Relaxed structures: Si3CGe2

One point defect at a time was put into Si3CGe2: Si vacancy (next to 1 C); C-on-Si antisite (next to 1 C); Si vacancy (next to 4 Ge). The perfect cell has 24 atoms. Its lattice was held, and the atoms relaxed.

A neutral Si vacancy (next to 1 C) in Si3CGe2 (P3m1), 24-atom cell, relaxed in PBEsol (GPAW):
{"group": "P3m1", "cell": {"a": 7.289, "c": 9.112}, "sites": [["C", "1a", 0, 0, 0.27], ["C", "3d", 0.5056, 0.0112, 0.2398], ["Ge", "1b", "1/3", "2/3", 0.9319], ["Ge", "1c", "2/3", "1/3", 0.5664], ["Ge", "3d", 0.1658, 0.3316, 0.5603], ["Ge", "3d", 0.2725, 0.1362, 0.9374], ["Si", "1b", "1/3", "2/3", 0.6714], ["Si", "1c", "2/3", "1/3", 0.3003], ["Si", "3d", 0.158, 0.3159, 0.2968], ["Si", "3d", 0.3313, 0.1657, 0.6754], ["Si", "3d", 0.5057, 0.0113, 0.0314]]}

A neutral C-on-Si antisite (next to 1 C) in Si3CGe2 (P3m1), 24-atom cell, relaxed in PBEsol (GPAW):
{"group": "P3m1", "cell": {"a": 7.289, "c": 9.112}, "sites": [["C", "1a", 0, 0, 0.0372], ["C", "1a", 0, 0, "5/24"], ["C", "3d", 0.0058, 0.5029, 0.2455], ["Ge", "1b", "1/3", "2/3", 0.9237], ["Ge", "1c", "2/3", "1/3", 0.5834], ["Ge", "3d", 0.1635, 0.3269, 0.5595], ["Ge", "3d", 0.2985, 0.1493, 0.9451], ["Si", "1b", "1/3", "2/3", 0.6594], ["Si", "1c", "2/3", "1/3", 0.3108], ["Si", "3d", 0.0007, 0.5004, 0.0355], ["Si", "3d", 0.167, 0.3339, 0.2943], ["Si", "3d", 0.324, 0.162, 0.6792]]}

A neutral Si vacancy (next to 4 Ge) in Si3CGe2 (P3m1), 24-atom cell, relaxed in PBEsol (GPAW):
{"group": "P3m1", "cell": {"a": 7.289, "c": 9.112}, "sites": [["C", "1c", "2/3", "1/3", 0.2495], ["C", "3d", 0.1661, 0.3322, 0.2448], ["Ge", "1a", 0, 0, 0.885], ["Ge", "1b", "1/3", "2/3", 0.57], ["Ge", "3d", 0.0055, 0.5027, 0.9269], ["Ge", "3d", 0.2736, 0.1368, 0.5759], ["Si", "1b", "1/3", "2/3", 0.3049], ["Si", "1c", "2/3", "1/3", 0.0409], ["Si", "3d", 0.1559, 0.3119, 0.0371], ["Si", "3d", 0.3305, 0.1653, 0.3111], ["Si", "3d", 0.5057, 0.0115, 0.6643]]}
